Crystal record: Co4Al5Si3 (P-43m)

Co4Al5Si3 was modelled from CoSi2 (Fm-3m) by replacing 62.5% of the Si by Al in an ordered pattern.

Structure relaxed by r2SCAN in the program VASP. Relaxed separately: the hybrid HSE06 (VASP).

Computing times, on virtual CPUs of a shared Intel Xeon server
Method | k-points | One run
r2SCAN (VASP) | 6×6×6 | not given
revTPSS (VASP) | 6×6×6 | not given
HSE06 (VASP) | 6×6×6 | not given
PBEsol+DMFT (w2dynamics) | 8×8×8 | 6.1 min on 8 CPUs
One run is the wall time to compute the 12-atom cell from scratch, at fixed geometry with those k-points, plus any analysis of its bands, orbitals and charges, which differs between methods. HSE06 (VASP) takes its exact exchange from every second k-point along each axis. DMFT's k-points and times are for primitive cells, which can have fewer atoms, and one run covers its bands and all the iterations of its loop.

The properties listed below are for a state with no moment on Co. The thermal expansion is from quasi-harmonic theory to first order, for the perfect crystal. Against 74 measured crystals, r2SCAN's mean coefficient was typically 10% off, and one time in ten 30% or more. PBEsol's was no worse, at 9% and 21%. The phonons were computed in supercells, with k-meshes of their own and a smearing of 0.3 eV. The learned potential's expansion is only a rough guide: typically 10% off PBEsol's, and at times a third or more. A metal's electrons add a small part, which the learned potential leaves out. The heat capacity is that of harmonic phonons and any free electrons at the static lattice, with the work of expansion. Against 65 measured crystals, the heat capacity in r2SCAN or PBEsol was typically 1.5% off, and one time in ten 5% or more. HSE06 tends to make a metal's bands too wide and its moments too large, so a GGA is often nearer to measurement.

Formation energy (eV/atom): r2SCAN gives −0.318, HSE06 gives −0.203
Volume per atom (Å³): r2SCAN gives 13.79, HSE06 gives 13.64
Mean linear thermal expansion coefficient at 300 K (10⁻⁶/K): r2SCAN gives 9.29
Heat capacity at constant pressure at 300 K (J/(K·mol of atoms)): r2SCAN gives 22.7

It has no band gap in r2SCAN. It has none in HSE06 either. GAM in the program VASP disagrees on the formation energy, giving −0.029 eV/atom. LDA in the program GPAW disagrees on the formation energy, giving −0.464 eV/atom. Dynamical mean-field theory (PBEsol+DMFT in w2dynamics; U = 7.3 eV and J = 0.88 eV on Co d) describes the paramagnet at 600 K. Such results depend on U and J. The paramagnet is a Fermi liquid. It has a mass enhancement of 1.2 and no large unscreened d moment.

At 0 K, r2SCAN finds no imaginary vibration at the zone centre. Its r2SCAN energy of mixing from CoSi2 and CoAl2 in the Fm-3m structure is −23 meV/atom.

data_Co4Al5Si3
_symmetry_space_group_name_H-M 'P-43m'
_symmetry_Int_Tables_number 215
_cell_length_a 5.49
_cell_length_b 5.49
_cell_length_c 5.49
_cell_angle_alpha 90
_cell_angle_beta 90
_cell_angle_gamma 90
loop_
_atom_site_label
_atom_site_fract_x
_atom_site_fract_y
_atom_site_fract_z
Al1 0 0.5 0.5
Al2 0 0 0
Si1 0 0 0.5
Al3 0.5 0.5 0.5
Co1 0.2438 0.2438 0.2438